Relaxed structures from a DFT study of Sb on Ta's site in Ta3N5 (Cmcm)

They can include metastable forms and reference structures, such as a clean host or a free molecule. Learned potentials proposed many of the starting structures, and made any amorphous part.

A periodic cell (N50SbTa29), relaxed in r2SCAN:
80
Lattice="0 -10.2616 0 0 0 10.2984 -9.6807 -5.1308 0" pbc="T T T"
Ta -7.738 -11.627 0.607
Ta -3.871 -11.636 0.615
Ta -9.677 -6.511 0.626
Ta -5.8 -6.505 0.62
Ta -1.936 -6.502 0.609
N -5.809 -12.228 0.763
N -7.742 -7.11 0.751
N -3.871 -7.098 0.758
N 0.001 -7.09 0.799
N -1.936 -1.972 0.755
N -9.678 -14.908 1.175
N -7.73 -9.776 1.226
N -3.876 -9.784 1.218
N -5.803 -4.652 1.219
N -1.959 -4.646 1.223
N -7.723 -12.734 2.574
Ta -3.878 -8.27 2.573
Sb -0.004 -8.308 2.573
Ta -7.744 -8.246 2.572
N -1.965 -7.6 2.571
N -5.812 -7.548 2.571
Ta -5.816 -3.135 2.571
Ta -1.958 -3.117 2.571
N -3.868 -2.425 2.571
N 0 -2.407 2.571
N -7.719 -9.776 3.922
N -3.875 -9.784 3.928
N -5.797 -4.651 3.927
N -1.953 -4.645 3.922
N -9.676 -14.909 3.973
N -0.002 -7.088 4.342
N -5.81 -12.229 4.38
N -7.742 -7.109 4.389
N -3.873 -7.1 4.384
N -1.938 -1.973 4.388
Ta -7.741 -11.629 4.537
Ta -3.874 -11.635 4.532
Ta -9.679 -6.512 4.526
Ta -5.803 -6.503 4.528
Ta -1.938 -6.498 4.537
Ta -7.738 -8.886 5.76
Ta -3.868 -8.89 5.765
Ta -0.001 -8.899 5.805
Ta -5.812 -3.761 5.764
Ta -1.941 -3.753 5.758
N -7.742 -13.414 5.919
N -9.677 -8.282 5.902
N -5.802 -8.289 5.913
N -1.932 -8.282 5.918
N -3.873 -3.158 5.911
N -7.758 -10.739 6.37
N -3.865 -10.74 6.373
N -5.818 -5.609 6.373
N -1.931 -5.606 6.37
N -0.005 -0.481 6.382
N -9.676 -12.946 7.723
N -5.802 -12.947 7.722
Ta -7.723 -12.269 7.723
Ta -3.857 -12.274 7.723
N -7.74 -7.832 7.723
N -3.87 -7.816 7.723
Ta -9.669 -7.152 7.723
Ta -5.798 -7.142 7.724
Ta -1.931 -7.136 7.723
N -1.932 -2.7 7.721
N -7.745 -10.739 9.074
N -3.861 -10.74 9.068
N -9.68 -5.613 9.062
N -5.811 -5.61 9.07
N -1.921 -5.606 9.072
N -7.743 -13.416 9.527
N -5.802 -8.29 9.535
N -1.934 -8.282 9.527
N -3.874 -3.158 9.534
N 0.001 -3.152 9.541
Ta -0.002 -8.899 9.636
Ta -7.741 -8.882 9.684
Ta -3.871 -8.89 9.677
Ta -5.815 -3.76 9.678
Ta -1.942 -3.753 9.683

A periodic cell (N50SbTa29, charge +2), relaxed in r2SCAN:
80
Lattice="0 -10.2616 0 0 0 10.2984 -9.6807 -5.1308 0" pbc="T T T"
Ta -1.858 -6.439 0.514
Ta -3.901 -11.655 0.623
Ta -7.767 -11.64 0.558
Ta -9.673 -6.605 0.561
Ta -5.782 -6.515 0.6
N -0.01 -7.194 0.692
N -7.719 -7.109 0.746
N -1.961 -1.991 0.725
N -5.844 -12.251 0.758
N -9.654 -14.99 1.046
N -3.741 -7.082 0.985
N -7.831 -9.806 1.197
N -3.889 -9.804 1.219
N -5.831 -4.672 1.226
N -1.875 -4.637 1.233
Sb -9.459 -13.668 2.411
N -5.903 -7.724 2.539
N -0.037 -2.41 2.541
N -7.736 -12.71 2.599
Ta -7.851 -8.317 2.554
Ta -4.127 -8.298 2.581
Ta -5.8 -3.144 2.576
Ta -1.976 -3.119 2.578
N -3.886 -2.417 2.565
N -0.946 -7.197 3.229
N -7.761 -9.788 3.921
N -3.86 -9.79 3.945
N -5.824 -4.652 3.927
N -9.6 -14.883 3.979
N -2.103 -4.581 3.966
N -7.751 -7.103 4.349
N -3.905 -7.094 4.252
N -5.825 -12.224 4.368
N -0.101 -6.982 4.44
N -1.941 -1.943 4.388
Ta -7.75 -11.629 4.547
Ta -3.879 -11.637 4.532
Ta -0.001 -1.361 4.535
Ta -5.858 -6.488 4.574
Ta -2.089 -6.39 4.639
Ta -7.742 -8.883 5.757
Ta -3.881 -8.927 5.771
Ta -0.03 -8.88 5.808
Ta -5.827 -3.738 5.763
Ta -1.948 -3.687 5.796
N -7.768 -13.397 5.894
N -9.671 -8.266 5.877
N -5.806 -8.27 5.896
N -1.977 -8.272 5.928
N -3.897 -3.129 5.912
N -7.762 -10.73 6.367
N -3.898 -10.742 6.389
N -5.828 -5.606 6.373
N -0.042 -0.482 6.359
N -1.947 -5.541 6.454
N -5.816 -12.966 7.711
Ta -7.722 -12.268 7.703
Ta -3.884 -12.278 7.724
N -7.727 -7.846 7.728
N -3.889 -7.824 7.724
N -0.014 -7.801 7.691
Ta -9.659 -7.156 7.702
Ta -5.782 -7.149 7.727
Ta -1.972 -7.139 7.701
N -1.941 -2.698 7.732
N -0.029 -0.521 9.012
N -7.694 -10.743 9.052
N -3.881 -10.745 9.066
N -5.752 -5.629 9.088
N -1.961 -5.593 9.087
N -7.752 -13.446 9.48
Ta -0.021 -8.919 9.517
N -9.67 -8.3 9.524
N -1.95 -8.292 9.494
N -3.897 -3.156 9.531
N -5.769 -8.281 9.572
Ta -7.713 -8.886 9.657
Ta -3.849 -8.934 9.685
Ta -5.831 -3.764 9.682
Ta -1.961 -3.7 9.685

A periodic cell (N50SbTa29, charge -2), relaxed in r2SCAN:
80
Lattice="0 -10.2616 0 0 0 10.2984 -9.6807 -5.1308 0" pbc="T T T"
Ta -7.742 -11.645 0.623
Ta -3.864 -11.628 0.608
Ta -9.677 -6.516 0.565
Ta -5.81 -6.5 0.617
Ta -1.928 -6.514 0.617
N -5.783 -12.237 0.727
N -7.746 -7.111 0.749
N -3.896 -7.121 0.711
N -0.002 -7.061 0.696
N -1.928 -1.976 0.746
N -0.014 -9.813 1.107
N -7.719 -9.786 1.222
N -3.865 -9.778 1.219
N -1.966 -4.654 1.218
N -5.81 -4.646 1.218
N -7.655 -12.61 2.57
Ta -7.765 -8.254 2.568
Sb -0.006 -8.321 2.568
Ta -3.895 -8.227 2.566
N -5.82 -7.514 2.565
N -2.034 -7.479 2.568
Ta -5.793 -3.089 2.567
Ta -1.93 -3.123 2.563
N 0.001 -2.503 2.572
N -3.856 -2.406 2.563
N -7.715 -9.784 3.916
N -3.867 -9.779 3.916
N -1.961 -4.651 3.916
N -5.812 -4.645 3.917
N -0.004 -9.811 4.026
N -5.784 -12.24 4.405
N -7.746 -7.113 4.385
N -3.897 -7.118 4.418
N -0.003 -7.055 4.441
N -1.934 -1.975 4.383
Ta -7.746 -11.643 4.512
Ta -3.866 -11.63 4.531
Ta -5.814 -6.498 4.52
Ta -1.932 -6.507 4.517
Ta -0.001 -1.385 4.568
Ta -7.738 -8.912 5.758
Ta -3.876 -8.887 5.755
Ta -0.001 -8.929 5.798
Ta -5.806 -3.763 5.761
Ta -1.944 -3.777 5.757
N -7.733 -13.44 5.915
N -9.678 -8.331 5.89
N -5.811 -8.299 5.91
N -1.939 -8.311 5.923
N -3.864 -3.163 5.907
N -7.713 -10.747 6.378
N -3.873 -10.746 6.369
N -5.809 -5.616 6.368
N -1.972 -5.614 6.376
N 0.001 -0.522 6.421
N -5.789 -12.971 7.716
N -9.672 -12.881 7.713
Ta -7.728 -12.272 7.716
Ta -3.855 -12.285 7.717
N -7.737 -7.852 7.714
N -3.882 -7.832 7.717
Ta -9.665 -7.197 7.725
Ta -5.804 -7.159 7.716
Ta -1.924 -7.144 7.715
N -1.94 -2.725 7.716
N -9.653 -5.651 9.006
N -7.712 -10.745 9.062
N -3.868 -10.748 9.061
N -5.814 -5.619 9.059
N -1.962 -5.615 9.06
N -7.733 -13.438 9.52
N -9.68 -8.342 9.531
N -5.812 -8.301 9.521
N -1.937 -8.315 9.507
N -3.868 -3.168 9.527
Ta 0 -8.925 9.638
Ta -7.739 -8.91 9.678
Ta -3.875 -8.888 9.67
Ta -5.808 -3.769 9.669
Ta -1.949 -3.779 9.674

A periodic cell (N50SbTa29, charge -1, atomic moments summing to 0.8 μB), relaxed in r2SCAN:
80
Lattice="0 -10.2616 0 0 0 10.2984 -9.6807 -5.1308 0" pbc="T T T"
Ta -7.742 -11.629 0.614
Ta -3.871 -11.626 0.611
Ta -5.808 -6.499 0.62
Ta -1.934 -6.504 0.616
Ta 0 -1.377 0.604
N -5.799 -12.226 0.75
N -7.747 -7.108 0.747
N -3.886 -7.104 0.737
N -0.003 -7.071 0.763
N -1.936 -1.967 0.75
N -0.003 -9.786 1.148
N -7.727 -9.776 1.227
N -3.875 -9.775 1.219
N -5.811 -4.646 1.218
N -1.966 -4.644 1.222
N -7.7 -12.68 2.573
Sb -0.006 -8.306 2.571
Ta -7.756 -8.246 2.571
Ta -3.889 -8.244 2.57
N -5.822 -7.525 2.57
N -1.995 -7.549 2.569
Ta -5.809 -3.109 2.568
Ta -1.948 -3.115 2.568
N -3.863 -2.414 2.568
N -0.001 -2.443 2.569
N -7.719 -9.775 3.92
N -3.874 -9.776 3.922
N -5.804 -4.644 3.923
N -1.96 -4.643 3.92
N -0.002 -9.784 3.994
N -5.8 -12.228 4.389
N -7.747 -7.106 4.389
N -3.887 -7.104 4.399
N -0.006 -7.067 4.378
N -1.938 -1.968 4.386
Ta -7.745 -11.632 4.525
Ta -3.873 -11.627 4.532
Ta -5.812 -6.496 4.524
Ta -1.937 -6.497 4.531
Ta -0.002 -1.375 4.546
Ta -7.742 -8.892 5.76
Ta -3.873 -8.883 5.76
Ta -0.003 -8.91 5.801
Ta -5.812 -3.759 5.763
Ta -1.944 -3.758 5.758
N -7.741 -13.421 5.915
N -5.808 -8.289 5.912
N -1.937 -8.291 5.92
N -3.872 -3.155 5.909
N 0 -3.167 5.896
N -7.744 -10.738 6.374
N -3.872 -10.738 6.371
N -5.819 -5.608 6.372
N -1.948 -5.605 6.372
N -0.002 -0.494 6.401
N -5.799 -12.954 7.718
N -9.676 -12.909 7.72
Ta -7.73 -12.265 7.719
Ta -3.86 -12.275 7.721
N -7.742 -7.837 7.721
N -3.877 -7.817 7.721
Ta -9.671 -7.169 7.727
Ta -5.803 -7.146 7.721
Ta -1.928 -7.134 7.721
N -1.939 -2.708 7.719
N -9.673 -5.625 9.035
N -7.736 -10.738 9.07
N -3.868 -10.739 9.065
N -5.814 -5.609 9.066
N -1.94 -5.606 9.068
N -7.741 -13.422 9.525
N -5.809 -8.292 9.528
N -1.937 -8.292 9.521
N -3.875 -3.158 9.531
N -0.002 -3.175 9.538
Ta -0.002 -8.91 9.638
Ta -7.743 -8.89 9.682
Ta -3.875 -8.883 9.675
Ta -5.816 -3.76 9.674
Ta -1.949 -3.761 9.68

A periodic cell (N50SbTa29), relaxed in r2SCAN:
80
Lattice="0 -10.2616 0 0 0 10.2984 -9.6807 -5.1308 0" pbc="T T T"
Ta -7.744 -11.625 0.625
Ta -3.874 -11.628 0.614
Ta -9.677 -6.501 0.614
Ta -5.8 -6.5 0.616
Ta -1.926 -6.497 0.629
N -9.679 -12.232 0.75
N -5.813 -12.228 0.76
N -7.742 -7.096 0.76
N -3.867 -7.097 0.759
N -1.94 -1.964 0.762
N -7.736 -9.778 1.228
N -3.872 -9.777 1.221
N -0.005 -9.779 1.231
N -5.815 -4.646 1.222
N -1.94 -4.647 1.228
N -7.756 -12.683 2.575
Ta -0.011 -8.265 2.575
Ta -7.739 -8.25 2.569
Ta -3.874 -8.244 2.571
N -5.8 -7.568 2.563
N -1.928 -7.55 2.572
Ta -5.828 -3.114 2.574
Ta -1.959 -3.119 2.568
N -3.884 -2.439 2.567
N -0.001 -2.436 2.57
N -9.68 -14.913 3.936
N -7.754 -9.783 3.921
N -3.876 -9.787 3.917
N -5.802 -4.654 3.92
N -1.921 -4.651 3.921
N -5.813 -12.236 4.385
N -7.731 -7.111 4.366
N -3.87 -7.108 4.379
N -0.004 -7.112 4.433
N -1.946 -1.981 4.37
Ta -7.745 -11.63 4.53
Ta -3.872 -11.644 4.523
Ta -9.676 -6.54 4.483
Ta -5.802 -6.509 4.53
Ta -1.934 -6.496 4.531
Ta -7.736 -8.893 5.767
Ta -3.867 -8.911 5.751
Sb -0.001 -8.889 5.811
Ta -5.811 -3.776 5.758
Ta -1.94 -3.76 5.766
N -7.725 -13.429 5.922
N -9.676 -8.276 5.882
N -5.804 -8.285 5.911
N -1.954 -8.3 5.925
N -3.869 -3.158 5.907
N -3.858 -10.753 6.367
N -7.707 -10.739 6.372
N -9.677 -5.676 6.369
N -5.815 -5.619 6.372
N -1.981 -5.609 6.371
N -5.799 -12.942 7.718
Ta -7.704 -12.259 7.742
Ta -3.854 -12.278 7.719
N -7.743 -7.849 7.73
N -3.875 -7.818 7.726
N 0 -7.83 7.704
Ta -9.672 -7.126 7.707
Ta -5.806 -7.148 7.721
Ta -1.959 -7.129 7.747
N -1.928 -2.711 7.726
N -7.753 -10.737 9.075
N -3.866 -10.741 9.068
N -9.675 -5.605 9.075
N -5.808 -5.61 9.07
N -1.929 -5.605 9.077
N -7.742 -13.419 9.533
N -5.806 -8.289 9.541
N -1.935 -8.285 9.538
N -3.873 -3.159 9.537
N 0.001 -3.157 9.561
Ta -7.753 -8.88 9.676
Ta -3.877 -8.889 9.677
Ta -0.002 -8.881 9.672
Ta -5.809 -3.76 9.682
Ta -1.934 -3.749 9.679

A periodic cell (N50SbTa29, charge +2), relaxed in r2SCAN:
80
Lattice="0 -10.2616 0 0 0 10.2984 -9.6807 -5.1308 0" pbc="T T T"
N -9.679 -12.155 0.641
Ta -7.697 -11.605 0.608
Ta -3.865 -11.626 0.606
Ta -5.808 -6.499 0.608
Ta -1.977 -6.477 0.611
N -5.786 -12.231 0.732
N -3.893 -7.1 0.728
Ta -9.678 -6.531 0.661
N -7.747 -7.097 0.773
N -1.934 -1.963 0.774
N -7.718 -9.769 1.22
N -3.875 -9.777 1.214
N -5.82 -4.646 1.213
N -1.965 -4.637 1.216
N -0.002 -9.777 1.254
Ta -0.008 -8.165 2.346
N -7.729 -12.62 2.507
Ta -3.873 -8.253 2.543
N -1.956 -7.486 2.501
Ta -5.826 -3.121 2.543
Ta -7.724 -8.261 2.553
N -5.792 -7.572 2.566
Ta -1.97 -3.134 2.556
N -3.889 -2.447 2.57
N 0 -2.436 2.585
N -7.774 -9.815 3.919
N -3.857 -9.791 3.915
N -5.816 -4.658 3.917
N -1.894 -4.684 3.916
N -9.674 -14.037 4.145
N -0.004 -7.323 4.341
N -5.832 -12.253 4.387
N -7.718 -7.1 4.365
N -3.847 -7.127 4.382
N -1.958 -1.979 4.374
Ta -7.718 -11.681 4.517
Ta -3.881 -11.647 4.504
Ta -5.793 -6.514 4.514
Ta -1.959 -6.55 4.516
Ta -9.676 -6.842 4.664
Ta -7.659 -8.957 5.759
Ta -3.841 -8.928 5.754
N -9.675 -8.35 5.846
Ta -5.835 -3.796 5.755
Ta -2.022 -3.828 5.757
N -5.784 -8.308 5.902
N -3.891 -3.188 5.899
N -7.743 -13.431 5.99
N -1.933 -8.303 5.988
Sb -9.678 -14.083 6.111
N -0.002 -0.613 6.305
N -7.704 -10.772 6.358
N -3.848 -10.768 6.356
N -5.835 -5.635 6.362
N -1.993 -5.645 6.357
N -5.773 -12.933 7.725
Ta -3.842 -12.275 7.719
N -7.762 -7.87 7.705
N -3.899 -7.811 7.733
Ta -5.821 -7.147 7.72
N -1.911 -2.733 7.696
Ta -7.643 -12.245 7.773
N -0.001 -7.794 7.788
Ta -9.674 -7.162 7.792
Ta -2.019 -7.114 7.774
N -7.699 -10.711 9.054
N -3.846 -10.746 9.061
N -9.675 -5.6 9.054
N -5.82 -5.615 9.063
N -1.978 -5.579 9.053
N -7.729 -13.427 9.534
N -5.818 -8.285 9.534
N -1.948 -8.295 9.54
N -3.861 -3.152 9.532
Ta -0.003 -8.877 9.645
N 0 -3.129 9.576
Ta -7.731 -8.876 9.671
Ta -3.887 -8.895 9.671
Ta -5.799 -3.767 9.673
Ta -1.955 -3.746 9.673

A periodic cell (N50SbTa29, charge -2), relaxed in r2SCAN:
80
Lattice="0 -10.2616 0 0 0 10.2984 -9.6807 -5.1308 0" pbc="T T T"
Ta -7.733 -11.622 0.626
Ta -3.863 -11.622 0.634
Ta -5.811 -6.49 0.633
Ta -1.933 -6.497 0.63
Ta -0.001 -1.359 0.605
N 0.001 -7.08 0.744
N -5.804 -12.218 0.768
N -7.748 -7.08 0.767
N -3.878 -7.086 0.766
N -1.938 -1.952 0.766
N -7.736 -9.781 1.244
N -3.888 -9.769 1.238
N -0.002 -9.766 1.207
N -1.956 -4.651 1.24
N -5.791 -4.637 1.236
N -0.006 -2.474 2.53
N -7.744 -12.691 2.573
Ta -7.756 -8.258 2.578
Ta -3.895 -8.23 2.575
Ta -0.013 -8.248 2.57
N -5.82 -7.558 2.561
N -1.944 -7.566 2.572
Ta -5.819 -3.1 2.583
Ta -1.953 -3.128 2.584
N -3.875 -2.416 2.57
N -9.679 -14.964 3.839
N -7.738 -9.783 3.926
N -3.884 -9.763 3.931
N -1.936 -4.651 3.926
N -5.8 -4.639 3.928
N -5.788 -12.218 4.375
N -7.738 -7.11 4.371
N -3.898 -7.074 4.361
N -0.001 -7.075 4.377
N -1.943 -1.98 4.379
Ta -3.858 -11.615 4.54
Ta -9.677 -6.523 4.473
Ta -7.742 -11.65 4.559
Ta -5.819 -6.485 4.551
Ta -1.941 -6.517 4.559
Ta -7.75 -8.901 5.748
Sb -9.678 -14.087 5.824
Ta -3.887 -8.865 5.775
Ta -1.928 -3.77 5.76
Ta -5.782 -3.738 5.77
N -7.66 -13.354 5.945
N -9.674 -8.418 5.924
N -5.814 -8.26 5.928
N -2.014 -8.221 5.937
N -3.857 -3.133 5.916
N -9.657 -5.819 6.328
N -7.682 -10.731 6.393
N -3.85 -10.727 6.383
N -5.822 -5.598 6.388
N -1.996 -5.602 6.39
Ta -7.696 -12.255 7.727
Ta -3.849 -12.263 7.733
N -7.739 -7.855 7.75
Ta -9.67 -7.174 7.717
Ta -5.816 -7.141 7.734
Ta -1.949 -7.125 7.745
N -1.929 -2.728 7.742
N -5.759 -12.957 7.761
N -9.673 -12.859 7.8
N -3.903 -7.822 7.773
N -7.727 -10.726 9.097
N -3.87 -10.731 9.079
N -5.809 -5.602 9.08
N -1.947 -5.598 9.093
N -0.008 -0.477 9.056
N -7.724 -13.421 9.556
N -5.816 -8.276 9.568
N -1.948 -8.293 9.559
N 0 -3.17 9.59
N -3.859 -3.14 9.568
Ta -9.679 -13.995 9.659
Ta -7.755 -8.882 9.689
Ta -3.888 -8.879 9.683
Ta -5.8 -3.75 9.682
Ta -1.939 -3.753 9.69

A periodic cell (N50SbTa29, charge -1, atomic moments summing to 0.8 μB), relaxed in r2SCAN:
80
Lattice="0 -10.2616 0 0 0 10.2984 -9.6807 -5.1308 0" pbc="T T T"
Ta -7.737 -11.627 0.622
Ta -3.865 -11.634 0.618
Ta -9.678 -6.501 0.608
Ta -5.805 -6.503 0.618
Ta -1.926 -6.503 0.623
N -9.678 -12.227 0.744
N -5.806 -12.231 0.759
N -7.743 -7.095 0.761
N -3.87 -7.099 0.759
N -1.937 -1.965 0.763
N -9.678 -14.909 1.219
N -7.727 -9.783 1.232
N -3.878 -9.781 1.224
N -1.948 -4.654 1.23
N -5.803 -4.649 1.223
N -7.747 -12.692 2.569
Ta -7.745 -8.258 2.57
Ta -0.011 -8.265 2.569
Ta -3.881 -8.244 2.568
N -5.807 -7.571 2.56
N -1.933 -7.566 2.567
Ta -5.823 -3.116 2.573
Ta -1.954 -3.13 2.575
N -3.878 -2.437 2.567
N 0 -2.449 2.558
N -9.676 -14.934 3.901
N -7.752 -9.789 3.921
N -3.88 -9.784 3.918
N -5.8 -4.655 3.919
N -1.921 -4.658 3.922
N -5.803 -12.237 4.381
N -7.732 -7.115 4.367
N -3.88 -7.101 4.367
N 0.001 -7.107 4.408
N -1.943 -1.983 4.374
Ta -7.744 -11.645 4.539
Ta -3.865 -11.639 4.525
Ta -9.675 -6.537 4.48
Ta -5.807 -6.507 4.534
Ta -1.933 -6.515 4.539
Ta -7.745 -8.902 5.755
Ta -3.874 -8.899 5.757
Sb 0 -8.914 5.809
Ta -5.799 -3.767 5.759
Ta -1.933 -3.772 5.767
N -7.703 -13.413 5.929
N -9.675 -8.329 5.891
N -5.81 -8.284 5.914
N -1.976 -8.282 5.923
N -3.862 -3.158 5.904
N -7.701 -10.744 6.377
N -3.856 -10.749 6.37
N -9.661 -5.722 6.354
N -5.813 -5.618 6.375
N -1.98 -5.615 6.375
N -5.781 -12.957 7.733
N -9.678 -12.948 7.732
Ta -7.704 -12.27 7.726
Ta -3.855 -12.279 7.72
N -7.746 -7.856 7.735
N -3.888 -7.826 7.743
Ta -5.812 -7.155 7.721
Ta -9.672 -7.145 7.705
Ta -1.952 -7.142 7.738
N -1.927 -2.726 7.728
N -7.754 -10.741 9.08
N -3.868 -10.744 9.07
N -5.806 -5.614 9.07
N -1.929 -5.611 9.077
N -0.009 -0.479 9.066
N -7.732 -13.426 9.541
N -5.812 -8.292 9.549
N -1.942 -8.293 9.546
N -3.863 -3.157 9.548
N 0 -3.162 9.569
Ta -9.679 -14.005 9.661
Ta -7.757 -8.89 9.674
Ta -3.883 -8.891 9.675
Ta -5.803 -3.762 9.675
Ta -1.934 -3.76 9.68

A periodic cell (N50SbTa29, charge +1, atomic moments summing to 0.7 μB), relaxed in r2SCAN:
80
Lattice="0 -10.2616 0 0 0 10.2984 -9.6807 -5.1308 0" pbc="T T T"
Ta -7.689 -11.604 0.613
Ta -3.857 -11.629 0.607
N 0 -7.022 0.638
Ta -5.811 -6.495 0.606
Ta -1.973 -6.474 0.605
N -5.782 -12.228 0.73
N -3.894 -7.096 0.726
Ta -9.676 -6.528 0.661
N -7.746 -7.09 0.771
N -1.932 -1.964 0.779
N -7.7 -9.767 1.219
N -3.878 -9.774 1.215
N -5.812 -4.641 1.212
N -1.97 -4.638 1.222
N -0.003 -9.772 1.254
Ta -0.007 -8.16 2.35
N -7.73 -12.619 2.506
Ta -3.871 -8.245 2.54
N -1.955 -7.487 2.5
Ta -5.829 -3.117 2.543
Ta -7.723 -8.264 2.557
N -9.676 -7.556 2.576
N -5.793 -7.564 2.561
Ta -1.971 -3.137 2.568
N -3.889 -2.442 2.573
N -7.785 -9.82 3.915
N -3.866 -9.786 3.91
N -5.814 -4.654 3.913
N -1.884 -4.688 3.921
N -9.675 -14.068 4.133
N -0.002 -7.342 4.344
N -5.835 -12.249 4.39
N -7.712 -7.102 4.367
N -3.853 -7.118 4.377
N -1.96 -1.972 4.375
Ta -7.726 -11.692 4.532
Ta -3.878 -11.642 4.503
Ta -1.952 -6.559 4.523
Ta -5.792 -6.506 4.514
Ta -9.672 -6.847 4.651
Ta -7.663 -8.961 5.747
Ta -3.842 -8.924 5.75
N -9.676 -8.376 5.841
Ta -5.829 -3.787 5.756
Ta -2.007 -3.825 5.775
N -5.786 -8.31 5.899
N -3.89 -3.185 5.885
N -7.74 -13.429 6
N -1.943 -8.297 5.987
Sb -0.002 -8.969 6.11
N -9.668 -5.769 6.302
N -7.705 -10.771 6.364
N -3.84 -10.764 6.359
N -5.828 -5.63 6.361
N -1.995 -5.645 6.361
N -5.765 -12.945 7.732
Ta -3.842 -12.275 7.711
N -7.76 -7.869 7.701
N -3.904 -7.813 7.737
Ta -5.823 -7.15 7.717
N -1.915 -2.743 7.705
Ta -7.649 -12.252 7.766
N 0.001 -7.775 7.804
Ta -9.67 -7.164 7.771
Ta -2.014 -7.115 7.775
N -7.725 -10.711 9.058
N -3.85 -10.745 9.061
N -5.818 -5.613 9.058
N -1.981 -5.576 9.053
N -0.009 -0.471 9.055
N -7.727 -13.427 9.543
N -5.822 -8.282 9.537
N -1.954 -8.299 9.543
N -3.858 -3.144 9.543
Ta -0.002 -8.874 9.64
N -0.001 -3.126 9.581
Ta -7.742 -8.876 9.664
Ta -3.893 -8.895 9.668
Ta -5.795 -3.761 9.662
Ta -1.956 -3.737 9.677

A periodic cell (N100SbTa59), relaxed in r2SCAN:
160
Lattice="5.8084 -5.1308 10.2984 5.8084 -5.1308 -10.2984 13.553 5.1308 0" pbc="T T T"
Ta 15.489 -1.369 -9.681
N 13.549 -1.97 -9.538
N 5.805 -4.655 -9.063
Ta 9.67 -3.111 -7.72
Ta 13.543 -3.115 -7.725
N 11.61 -2.431 -7.724
N 15.483 -2.44 -7.733
N 5.808 -4.662 -6.37
N 9.683 -4.656 -6.38
N 13.547 -4.651 -6.376
N 15.487 0.473 -6.381
N 5.806 -1.987 -5.859
N 9.68 -1.976 -5.906
N 13.552 -1.975 -5.914
N 17.416 -1.992 -5.93
N 21.309 -1.99 -5.931
Ta 9.681 -6.511 -5.776
Ta 7.746 -1.367 -5.77
Ta 11.615 -1.371 -5.767
Ta 15.49 -1.38 -5.776
Ta 19.363 -1.415 -5.816
Sb 5.809 -3.76 -4.49
Ta 9.684 -3.783 -4.538
Ta 13.552 -3.766 -4.533
Ta 17.425 -3.769 -4.537
Ta 15.488 1.347 -4.54
N 3.851 -3.17 -4.376
N 7.766 -3.17 -4.378
N 11.62 -3.161 -4.388
N 15.491 -3.169 -4.394
N 19.363 -3.152 -4.419
N 13.55 1.97 -4.385
N 9.68 -5.629 -3.929
N 13.55 -5.617 -3.925
N 19.364 -0.558 -3.94
N 7.788 -0.481 -3.925
N 11.623 -0.485 -3.926
N 15.494 -0.498 -3.93
N 11.614 -7.842 -2.574
Ta 9.677 -7.16 -2.576
Ta 13.552 -7.152 -2.576
N 5.809 -2.696 -2.599
N 9.685 -2.691 -2.579
N 13.559 -2.707 -2.576
N 17.428 -2.724 -2.576
N 21.299 -2.726 -2.576
Ta 3.846 -1.999 -2.555
Ta 7.779 -2 -2.557
Ta 11.63 -2.018 -2.58
Ta 15.503 -2.029 -2.578
Ta 19.366 -2.008 -2.591
N 11.613 2.429 -2.574
N 15.486 2.442 -2.577
Ta 13.549 3.116 -2.579
N 9.678 -5.616 -1.231
N 13.553 -5.616 -1.228
N 17.427 -5.618 -1.225
N 21.295 -5.617 -1.225
N 3.881 -0.475 -1.221
N 7.742 -0.476 -1.222
N 11.622 -0.484 -1.231
N 15.499 -0.487 -1.233
N 19.366 -0.481 -1.228
N 9.68 -8.293 -0.758
N 13.55 -8.292 -0.76
N 3.874 -3.157 -0.765
N 7.746 -3.157 -0.765
N 11.617 -3.164 -0.767
N 15.492 -3.164 -0.76
N 9.678 1.967 -0.761
N 13.555 1.967 -0.765
N 19.364 -3.164 -0.745
Ta 11.613 -8.891 -0.614
Ta 5.81 -3.761 -0.634
Ta 9.683 -3.766 -0.622
Ta 13.555 -3.764 -0.622
Ta 17.432 -3.764 -0.62
Ta 21.293 -3.764 -0.619
Ta 7.741 1.378 -0.614
Ta 11.615 1.367 -0.624
Ta 15.49 1.364 -0.625
Ta 9.682 -6.5 0.617
Ta 13.547 -6.499 0.618
Ta 17.421 -6.498 0.619
Ta 3.877 -1.367 0.623
Ta 7.744 -1.368 0.623
Ta 11.618 -1.375 0.611
Ta 15.493 -1.377 0.612
Ta 19.365 -1.372 0.616
Ta 13.554 3.756 0.612
N 11.615 -7.105 0.754
N 15.484 -7.101 0.763
N 5.811 -1.97 0.756
N 9.681 -1.97 0.756
N 13.554 -1.972 0.756
N 17.428 -1.972 0.761
N 21.301 -1.972 0.764
N 11.617 3.158 0.757
N 15.492 3.16 0.756
N 17.423 -4.651 1.227
N 21.301 -4.652 1.228
N 5.81 -4.65 1.218
N 9.68 -4.647 1.221
N 13.546 -4.648 1.223
N 3.866 0.484 1.228
N 7.739 0.483 1.227
N 11.611 0.476 1.217
N 15.495 0.477 1.215
Ta 11.612 -8.263 2.578
N 9.688 -7.551 2.577
N 13.544 -7.549 2.579
Ta 5.812 -3.121 2.566
Ta 9.682 -3.112 2.571
Ta 13.549 -3.113 2.572
Ta 17.424 -3.114 2.573
Ta 21.299 -3.113 2.575
N 3.88 -2.438 2.562
N 7.748 -2.43 2.569
N 11.618 -2.429 2.57
N 15.49 -2.434 2.57
N 19.366 -2.434 2.575
Ta 11.603 2.006 2.564
Ta 15.497 2.006 2.562
N 13.554 2.684 2.56
N 5.814 -4.653 3.92
N 17.422 -4.65 3.922
N 9.697 -4.647 3.92
N 13.534 -4.648 3.921
N 11.612 0.472 3.916
N 15.496 0.473 3.914
N 5.809 -1.976 4.381
N 9.68 -1.972 4.386
N 13.553 -1.972 4.386
N 17.426 -1.973 4.386
N 21.298 -1.979 4.391
Ta 9.676 -6.497 4.529
Ta 7.743 -1.371 4.529
Ta 11.617 -1.374 4.529
Ta 15.49 -1.373 4.527
Ta 19.363 -1.374 4.53
Ta 5.81 -3.764 5.762
Ta 9.679 -3.762 5.767
Ta 13.556 -3.762 5.767
Ta 17.427 -3.763 5.765
Ta 15.493 1.363 5.76
N 3.874 -3.168 5.904
N 7.744 -3.159 5.907
N 11.616 -3.169 5.912
N 15.49 -3.16 5.908
N 9.637 -5.612 6.372
N 11.623 -0.488 6.373
N 15.485 -0.486 6.372
N 19.361 -0.484 6.373
N 9.678 -2.701 7.725
N 13.551 -2.702 7.725
Ta 11.618 -2.021 7.723
Ta 15.489 -2.019 7.723
N 19.361 -0.483 9.075
N 11.614 -3.162 9.539
Ta 9.678 -3.751 9.686
